Hf2Ta2CN2 (Imm2)

This crystal was derived from Hf2Nb2CN2 (Imm2; itself made from Nb4N3 by substitution) by replacing Nb by Ta.

How was it computed?
The geometry is from r2SCAN (500 eV cutoff) under symmetry constraints. Values from the hybrid HSE06 and PBEsol follow a separate relaxation.

Computing times, on virtual CPUs of a shared AMD EPYC server
Method | k-points | One run
r2SCAN | 11×11×11 | 2.5 min on 1 CPU
PBEsol | 11×11×11 | 96 s on 1 CPU
r2SCAN+SOC | 11×11×11 | 2.7 min on 2 CPUs
HSE06 | 9×9×9 | 60 s on 8 CPUs
HISS | 9×9×9 | 66 s on 8 CPUs
One run is the wall time to compute the 7-atom cell from scratch, at fixed geometry with those k-points, plus any analysis of its bands, orbitals and charges, which differs between methods.

The formation energy's elemental references include diamond-cubic C. HSE06 tends to make a metal's bands too wide and its moments too large, so a GGA is often nearer to measurement. The density of states is a broadened average over interpolated bands, and can be 20% or more from the value at the Fermi level itself.

What does the calculation predict?
Formation energy (eV/atom): r2SCAN gives −1.162, HSE06 gives −1.110, PBEsol gives −1.155
Volume per atom (Å³): r2SCAN gives 12.71, HSE06 gives 12.66, PBEsol gives 12.51
Bulk modulus (GPa): HSE06 gives 268, PBEsol gives 266
Density of states at E_F (states/eV per atom): r2SCAN gives 0.33, HSE06 gives 0.24, PBEsol gives 0.36

It has no band gap in r2SCAN, and the states at the Fermi level are mainly Ta d and Hf d. It has none in HSE06 or HISS either.

What is known of its stability?
At 0 K, r2SCAN finds no imaginary vibration at the zone centre.

Where are the atoms?
The crystal is orthorhombic (Imm2). Its primitive cell in JSON:
{"lattice_angstrom": [[-2.2655, 2.2113, 4.4391], [2.2655, -2.2113, 4.4391], [2.2655, 2.2113, -4.4391]], "species": ["C", "N", "N", "Ta", "Ta", "Hf", "Hf"], "fractional": [[0.7482, 0.2482, 0.5], [0.2535, 0.7535, 0.5], [0.9986, 0.9986, 0.0], [0.5015, 0.0015, 0.5], [0.2428, 0.2428, 0.0], [0.756, 0.756, 0.0], [0.9993, 0.4993, 0.5]]}